Relaxed structures: Sr2ZrTiS6

In Sr2ZrTiS6, every Ti atom was replaced by V, Ge, Sn or Hf. Each began in the structure of Sr2ZrTiS6, and the atoms and the lattice relaxed within its symmetry.

Sr2ZrHfS6 (P-3m1), held on the lattice of Sr2ZrTiS6, relaxed in PBE (GPAW):
{"group": "P-3m1", "cell": {"a": 6.709, "c": 6.102}, "sites": [["Hf", "1a", 0, 0, 0], ["S", "6i", 0.1741, 0.3482, 0.247], ["Sr", "2d", "1/3", "2/3", 0.8021], ["Zr", "1b", 0, 0, 0.5]]}
